Relaxed structures: TaHf2S4Se2

In TaHf2S4Se2, a fraction x of the Se atoms was replaced by Te. Every composition used one cell of 9 atoms with 2 of these sites, and the atoms and the lattice relaxed.

TaHf2S4Se2 (Cm), relaxed in r2SCAN+D3(BJ) (our DFT code):
{"group": "Cm", "cell": {"a": 18.211, "b": 3.487, "c": 6.607, "beta": 107.9}, "sites": [["Hf", "2a", 0.1687, 0.5, 0.0109], ["Hf", "2a", 0.4971, 0.5, 0.0035], ["S", "2a", 0.1378, 0, 0.2502], ["S", "2a", 0.3095, 0.5, 0.2434], ["S", "2a", 0.414, 0, 0.7572], ["S", "2a", 0.4689, 0, 0.2522], ["Se", "2a", 0.0801, 0, 0.7331], ["Se", "2a", 0.2533, 0.5, 0.7378], ["Ta", "2a", 0.3366, 0, 0.0058]]}

TaHf2S4Se2 (Cm), relaxed in rVV10 (our DFT code):
{"group": "Cm", "cell": {"a": 18.423, "b": 3.531, "c": 6.605, "beta": 108.19}, "sites": [["Hf", "2a", 0.0035, 0, 0.0003], ["Hf", "2a", 0.3307, 0, 0.9849], ["S", "2a", 0.0302, 0.5, 0.7452], ["S", "2a", 0.087, 0.5, 0.2485], ["S", "2a", 0.1897, 0, 0.7509], ["S", "2a", 0.362, 0.5, 0.7455], ["Se", "2a", 0.2474, 0, 0.2664], ["Se", "2a", 0.4202, 0.5, 0.2717], ["Ta", "2a", 0.1633, 0.5, 0.9925]]}

TaHf2S4Se2 (Cm), relaxed in r2SCAN+rVV10 (our DFT code):
{"group": "Cm", "cell": {"a": 18.22, "b": 3.488, "c": 6.625, "beta": 107.89}, "sites": [["Hf", "2a", 0.0027, 0, 0.9965], ["Hf", "2a", 0.3312, 0, 0.9891], ["S", "2a", 0.0312, 0.5, 0.7484], ["S", "2a", 0.086, 0.5, 0.2423], ["S", "2a", 0.1906, 0, 0.757], ["S", "2a", 0.3622, 0.5, 0.75], ["Se", "2a", 0.2467, 0, 0.2619], ["Se", "2a", 0.4199, 0.5, 0.2666], ["Ta", "2a", 0.1635, 0.5, 0.9943]]}

TaHf2S4Se2 (Cm), relaxed in HSE06+D3(BJ) (our DFT code):
{"group": "Cm", "cell": {"a": 18.035, "b": 3.457, "c": 6.352, "beta": 108.4}, "sites": [["Hf", "2a", 0.0023, 0, 0.9966], ["Hf", "2a", 0.3302, 0, 0.9911], ["S", "2a", 0.031, 0.5, 0.7387], ["S", "2a", 0.0876, 0.5, 0.2506], ["S", "2a", 0.1874, 0, 0.7442], ["S", "2a", 0.3611, 0.5, 0.7407], ["Se", "2a", 0.2467, 0, 0.2737], ["Se", "2a", 0.4215, 0.5, 0.2785], ["Ta", "2a", 0.1663, 0.5, 0.9919]]}

TaHf2S4Se2 (Cm), relaxed in optB88-vdW (CP2K):
{"group": "Cm", "cell": {"a": 18.22, "b": 3.498, "c": 6.569, "beta": 108.02}, "sites": [["Hf", "2a", 0.0037, 0, 0.998], ["Hf", "2a", 0.3311, 0, 0.989], ["S", "2a", 0.0301, 0.5, 0.7436], ["S", "2a", 0.0863, 0.5, 0.2464], ["S", "2a", 0.19, 0, 0.7515], ["S", "2a", 0.3618, 0.5, 0.7482], ["Se", "2a", 0.2471, 0, 0.2665], ["Se", "2a", 0.4208, 0.5, 0.2718], ["Ta", "2a", 0.1631, 0.5, 0.991]]}

TaHf2S4TeSe (Cm), relaxed in rVV10 (our DFT code):
{"group": "Cm", "cell": {"a": 18.593, "b": 3.567, "c": 6.76, "beta": 107.68}, "sites": [["Hf", "2a", 0.0029, 0, 0.9889], ["Hf", "2a", 0.3334, 0, 0.9908], ["S", "2a", 0.0302, 0.5, 0.7401], ["S", "2a", 0.0813, 0.5, 0.2306], ["S", "2a", 0.1934, 0, 0.7645], ["S", "2a", 0.3634, 0.5, 0.7533], ["Se", "2a", 0.4212, 0.5, 0.264], ["Ta", "2a", 0.1599, 0.5, 0.9813], ["Te", "2a", 0.2482, 0, 0.2925]]}

TaHf2S4TeSe (Cm), relaxed in r2SCAN+rVV10 (our DFT code):
{"group": "Cm", "cell": {"a": 18.393, "b": 3.524, "c": 6.794, "beta": 107.37}, "sites": [["Hf", "2a", 0.0025, 0, 0.9877], ["Hf", "2a", 0.3333, 0, 0.9897], ["S", "2a", 0.0311, 0.5, 0.7461], ["S", "2a", 0.0809, 0.5, 0.2269], ["S", "2a", 0.194, 0, 0.7707], ["S", "2a", 0.3636, 0.5, 0.7557], ["Se", "2a", 0.4203, 0.5, 0.2562], ["Ta", "2a", 0.1602, 0.5, 0.986], ["Te", "2a", 0.2481, 0, 0.2871]]}

TaHf2S4TeSe (Cm), relaxed in HSE06+D3(BJ) (our DFT code):
{"group": "Cm", "cell": {"a": 18.184, "b": 3.488, "c": 6.481, "beta": 108.04}, "sites": [["Hf", "2a", 0.0022, 0, 0.9896], ["Hf", "2a", 0.3321, 0, 0.9914], ["S", "2a", 0.0304, 0.5, 0.7357], ["S", "2a", 0.0833, 0.5, 0.2378], ["S", "2a", 0.1901, 0, 0.7543], ["S", "2a", 0.3624, 0.5, 0.7453], ["Se", "2a", 0.4219, 0.5, 0.27], ["Ta", "2a", 0.1628, 0.5, 0.9825], ["Te", "2a", 0.2487, 0, 0.2994]]}

TaHf2S4TeSe (Cm), relaxed in optB88-vdW (CP2K):
{"group": "Cm", "cell": {"a": 18.402, "b": 3.538, "c": 6.752, "beta": 107.54}, "sites": [["Hf", "2a", 0.003, 0, 0.9869], ["Hf", "2a", 0.3339, 0, 0.9936], ["S", "2a", 0.0301, 0.5, 0.7397], ["S", "2a", 0.0805, 0.5, 0.2276], ["S", "2a", 0.1936, 0, 0.7665], ["S", "2a", 0.3633, 0.5, 0.7558], ["Se", "2a", 0.4218, 0.5, 0.2624], ["Ta", "2a", 0.1597, 0.5, 0.9807], ["Te", "2a", 0.2481, 0, 0.2928]]}

TaHf2S4Te2 (Cm), relaxed in rVV10 (our DFT code):
{"group": "Cm", "cell": {"a": 18.851, "b": 3.547, "c": 6.941, "beta": 107.06}, "sites": [["Hf", "2a", 0.0052, 0, 0.9872], ["Hf", "2a", 0.3266, 0, 0.972], ["S", "2a", 0.0318, 0.5, 0.7466], ["S", "2a", 0.0824, 0.5, 0.2231], ["S", "2a", 0.1922, 0, 0.7618], ["S", "2a", 0.3655, 0.5, 0.7627], ["Ta", "2a", 0.1602, 0.5, 0.9813], ["Te", "2a", 0.2461, 0, 0.2792], ["Te", "2a", 0.4241, 0.5, 0.2921]]}

TaHf2S4Te2 (Cm), relaxed in r2SCAN+rVV10 (our DFT code):
{"group": "Cm", "cell": {"a": 18.655, "b": 3.505, "c": 6.967, "beta": 106.91}, "sites": [["Hf", "2a", 0.0052, 0, 0.9866], ["Hf", "2a", 0.3272, 0, 0.9731], ["S", "2a", 0.032, 0.5, 0.7509], ["S", "2a", 0.0821, 0.5, 0.2197], ["S", "2a", 0.1927, 0, 0.7678], ["S", "2a", 0.3656, 0.5, 0.7655], ["Ta", "2a", 0.1598, 0.5, 0.9836], ["Te", "2a", 0.2459, 0, 0.2732], ["Te", "2a", 0.4236, 0.5, 0.2856]]}

TaHf2S4Te2 (Cm), relaxed in HSE06+D3(BJ) (our DFT code):
{"group": "Cm", "cell": {"a": 18.432, "b": 3.455, "c": 6.655, "beta": 107.68}, "sites": [["Hf", "2a", 0.0036, 0, 0.9868], ["Hf", "2a", 0.3254, 0, 0.973], ["S", "2a", 0.0321, 0.5, 0.7419], ["S", "2a", 0.0843, 0.5, 0.2294], ["S", "2a", 0.1889, 0, 0.7517], ["S", "2a", 0.3638, 0.5, 0.7537], ["Ta", "2a", 0.1629, 0.5, 0.9824], ["Te", "2a", 0.2476, 0, 0.2879], ["Te", "2a", 0.4254, 0.5, 0.2991]]}

TaHf2S4Te2 (Cm), relaxed in optB88-vdW (CP2K):
{"group": "Cm", "cell": {"a": 18.684, "b": 3.524, "c": 6.932, "beta": 106.65}, "sites": [["Hf", "2a", 0.0051, 0, 0.9842], ["Hf", "2a", 0.327, 0, 0.9749], ["S", "2a", 0.0325, 0.5, 0.7464], ["S", "2a", 0.0811, 0.5, 0.2187], ["S", "2a", 0.1929, 0, 0.7649], ["S", "2a", 0.3653, 0.5, 0.7652], ["Ta", "2a", 0.1601, 0.5, 0.9811], ["Te", "2a", 0.2453, 0, 0.2796], ["Te", "2a", 0.4248, 0.5, 0.2909]]}
